Relaxed structures: MgBi4O8

The amount of F in MgBi4O8 was varied, by putting it in place of one O atom (next to 3 Bi) in cells of 26 and 13 atoms. In each cell the atoms and the lattice relaxed.

MgBi4O8 (P-1), relaxed in r2SCAN+D3(BJ)-ATM:
{"group": "P-1", "cell": {"a": 6.235, "b": 6.254, "c": 6.421, "alpha": 110.63, "beta": 111.49, "gamma": 104.76}, "sites": [["Bi", "1a", 0, 0, 0], ["Bi", "1f", 0.5, 0, 0.5], ["Bi", "2i", 0.2961, 0.4902, 0.7183], ["Mg", "1c", 0, 0.5, 0], ["O", "2i", 0.0059, 0.6635, 0.7679], ["O", "2i", 0.0454, 0.8482, 0.2543], ["O", "2i", 0.3974, 0.6381, 0.1317], ["O", "2i", 0.4151, 0.1903, 0.2365]]}

F substituting for O (next to 3 Bi) in MgBi4O8 (P-1), 6.25% F, spin-polarized, relaxed in r2SCAN:
26
Lattice="3.9122 -2.9772 5.2901 -4.0101 3.1278 5.129 -4.658 -6.0669 0.0215" pbc="T T T"
Bi -1.669 -3.494 1.473
O -0.017 -1.89 1.527
Bi -2.649 -7.506 2.694
Bi -5.311 -5.232 3.775
O -2.318 -1.362 3.885
O -1.226 -4.388 4.049
O -4.109 -3.454 4.001
O -2.775 1.648 3.96
O -5.109 -0.168 4.53
O -3.507 -6.527 4.631
Bi -2.386 -3.009 5.219
Mg -3.11 0.032 5.227
Mg -1.532 -6.039 5.33
O -1.203 0.501 5.91
O 0.425 -5.408 6.039
F -6.895 -2.34 6.087
O -3.504 -1.656 6.429
O -0.66 -2.552 6.494
O -1.884 -7.657 6.585
O -2.448 -4.65 6.575
Bi 0.543 -0.741 6.711
Bi -0.494 -4.422 7.902
Bi -3.146 -2.071 8.808
O -1.982 -0.213 8.853
O -4.714 -4.227 9.111
Bi -0.245 0.066 10.341

F substituting for O (next to 3 Bi) in MgBi4O8 (P-1), 6.25% F, spin-polarized, relaxed in PBEsol:
26
Lattice="3.8913 -2.9555 5.2177 -4.023 3.1822 5.1277 -4.6402 -6.083 -0.0075" pbc="T T T"
Bi -1.635 -3.502 1.509
O -0.024 -1.883 1.474
Bi -5.313 -5.236 3.675
O -2.344 -1.306 3.819
O -4.124 -3.434 3.914
O -2.772 1.707 3.907
O -1.244 -4.327 3.981
O -3.506 -6.523 4.511
O -5.14 -0.169 4.486
Mg -1.555 -6.004 5.241
Bi -2.419 -2.976 5.18
Mg -3.133 0.083 5.172
O -1.22 0.544 5.859
O 0.411 -5.398 5.96
F -6.867 -2.284 6.198
O -3.553 -1.603 6.377
O -1.912 -7.645 6.488
O -2.503 -4.658 6.51
O -0.714 -2.508 6.464
Bi 0.526 -0.707 6.66
Bi -6.649 -4.353 7.743
Bi -0.521 -4.406 7.831
Bi -3.14 -2.046 8.789
O -1.93 -0.174 8.833
O -4.676 -4.087 9.019
Bi -0.232 0.172 10.264

F substituting for O (next to 3 Bi) in MgBi4O8 (P-1), 12.5% F, relaxed in r2SCAN:
13
Lattice="6.3622 -0.1016 0.1074 -1.7302 6.0731 -0.1685 -2.3371 -2.966 5.2949" pbc="T T T"
Mg -0.682 2.95 0.097
O 1.185 3.578 0.798
F 1.725 0.525 0.94
O -1.084 1.285 1.306
Bi 2.949 2.508 1.442
O -1.745 4.228 1.381
Bi 2.047 -1.445 2.868
Bi -0.81 0.836 3.483
O 0.301 2.697 3.701
O -2.793 1.499 3.949
O 4.003 -1.456 4.04
O 1.319 -0.382 4.765
Bi 2.139 2.814 5.142

F substituting for O (next to 3 Bi) in MgBi4O8 (P-1), 12.5% F, relaxed in PBEsol:
13
Lattice="6.3581 -0.0355 0.0745 -1.6655 6.127 -0.0975 -2.3922 -2.9742 5.1854" pbc="T T T"
Mg -0.723 3.019 0.012
O 1.201 3.583 0.696
F 1.76 0.539 1.194
O -1.163 1.401 1.274
O -1.752 4.242 1.364
Bi 3.068 2.518 1.485
Bi 1.987 -1.522 2.737
Bi -0.76 0.837 3.573
O 0.413 2.692 3.741
O 3.968 -1.329 3.857
O -2.807 1.656 3.877
O 1.232 -0.35 4.562
Bi 2.171 3.011 5.111

F substituting for O (next to 3 Bi) in MgBi4O8 (P-1), 12.5% F, relaxed in r2SCAN+D3(BJ)-ATM:
13
Lattice="6.3379 -0.1119 0.1124 -1.7342 6.0196 -0.1791 -2.3187 -2.9427 5.2815" pbc="T T T"
Mg -0.678 2.916 0.104
O 1.18 3.558 0.794
F 1.703 0.522 0.921
O -1.112 1.253 1.292
O -1.717 4.193 1.407
Bi 2.936 2.474 1.457
Bi 2.05 -1.406 2.844
Bi -0.802 0.8 3.465
O 0.291 2.675 3.658
O -2.782 1.468 3.927
O 4.018 -1.464 4.041
O 1.32 -0.36 4.769
Bi 2.107 2.755 5.105

F substituting for O (next to 3 Bi) in MgBi4O8 (P-1), 12.5% F, relaxed in HSE06:
13
Lattice="6.384 -0.0721 0.1117 -1.7076 6.125 -0.1462 -2.3557 -2.9859 5.2974" pbc="T T T"
Mg -0.676 2.999 0.095
O 1.217 3.584 0.77
F 1.757 0.52 0.985
O -1.011 1.337 1.328
O -1.836 4.281 1.277
Bi 2.964 2.556 1.4
Bi 2.057 -1.508 2.952
Bi -0.818 0.904 3.527
O 0.356 2.705 3.795
O 3.961 -1.408 4.024
O -2.797 1.579 3.987
O 1.315 -0.449 4.734
Bi 2.21 2.907 5.222
